Crystal record: Pt4PdFe7 (P-1)

Pt4PdFe7 was built from Pt4PdNi7 (P-1) by replacing Ni by Fe.

Method
The geometry is from PBEsol (VASP, 450 eV cutoff) under symmetry constraints. Single-point runs followed with r2SCAN (VASP). Values from the machine-learned potential PET-OMat-S follow a separate relaxation.

Computing times, on virtual CPUs of a shared Intel Xeon server
Method | k-points | One run
PBEsol (VASP) | 7×7×6 | not given
r2SCAN (VASP) | 7×7×6 | not given
PET-OMat-S | n/a | under 1 s on 1 CPU
PBEsol+DMFT (w2dynamics) | 8×6×6 | 26 min on 16 CPUs
One run is the wall time to compute the 12-atom cell from scratch, at fixed geometry with those k-points, plus any analysis of its bands, orbitals and charges, which differs between methods. DMFT's k-points and times are for primitive cells, which can have fewer atoms, and one run covers its bands and all the iterations of its loop.

The density of states is a broadened average over interpolated bands, and can be 20% or more from the value at the Fermi level itself. The spins were started parallel, and another order may lie lower.

Structure
The crystal is triclinic (P-1). Its primitive cell in POSCAR format:
Pt4PdFe7
1.0
5.2434 -0.002 0.0438
2.5345 5.2552 0.0206
1.2709 1.3208 5.7064
Fe Pd Pt
7 1 4
Direct
0 0 0
0.1728 0.329 0.6695
0.8272 0.671 0.3305
0.2485 0.5012 0.9989
0.7515 0.4988 0.0011
0.4074 0.8422 0.6601
0.5926 0.1578 0.3399
0.5 0 0
0.0853 0.1789 0.3288
0.9147 0.8211 0.6712
0.3323 0.6526 0.3259
0.6677 0.3474 0.6741

Properties
Property | PBEsol | PET-OMat-S | r2SCAN
Formation energy (eV/atom) | −0.072 | −0.108 | n/a
Spin moment per atom (μB) | 1.75 | n/a | 1.90
Volume per atom (Å³) | 13.08 | 13.65 | n/a
Bulk modulus (GPa) | n/a | 157 | n/a
Density of states within 0.4 eV of E_F (states/eV per atom) | 0.98 | n/a | 0.68

It has no band gap in PBEsol, and the states at the Fermi level are mainly Fe d. Dynamical mean-field theory (PBEsol+DMFT in w2dynamics; U = 6.6 eV and J = 0.82 eV on Fe d; U = 5.1 eV and J = 0.7 eV on Pd d) describes the paramagnet at 600 K. Such results depend on U and J. The paramagnet is a metal whose carriers scatter off the localised d electrons of Fe, so no mass enhancement is given. It has unscreened d moments of up to 2.4 μB.

Stability
At 0 K, PET-OMat-S finds no imaginary vibration in a supercell of 24 atoms.